Relaxed structures: Ba2CaOsO6

In Ba2CaOsO6 at 3 GPa, every Ca atom was replaced by Mg, Zn or Cd. Each began in the structure of Ba2CaOsO6, and the atoms and the lattice relaxed at 3 GPa within its symmetry.

Ba2MgOsO6 (Fm-3m), at 3 GPa, spin-polarized, relaxed in PBEsol:
{"group": "Fm-3m", "cell": {"a": 7.968}, "sites": [["Ba", "8c", 0.25, 0.25, 0.25], ["Mg", "4a", 0, 0, 0], ["O", "24e", 0, 0, 0.2591], ["Os", "4b", 0, 0, 0.5]]}

Ba2ZnOsO6 (Fm-3m), at 3 GPa, spin-polarized, relaxed in PBEsol:
{"group": "Fm-3m", "cell": {"a": 7.987}, "sites": [["Ba", "8c", 0.25, 0.25, 0.25], ["O", "24e", 0, 0, 0.2597], ["Os", "4b", 0, 0, 0.5], ["Zn", "4a", 0, 0, 0]]}

Ba2CdOsO6 (Fm-3m), at 3 GPa, spin-polarized, relaxed in PBEsol:
{"group": "Fm-3m", "cell": {"a": 8.221}, "sites": [["Ba", "8c", 0.25, 0.25, 0.25], ["Cd", "4a", 0, 0, 0], ["O", "24e", 0, 0, 0.268], ["Os", "4b", 0, 0, 0.5]]}
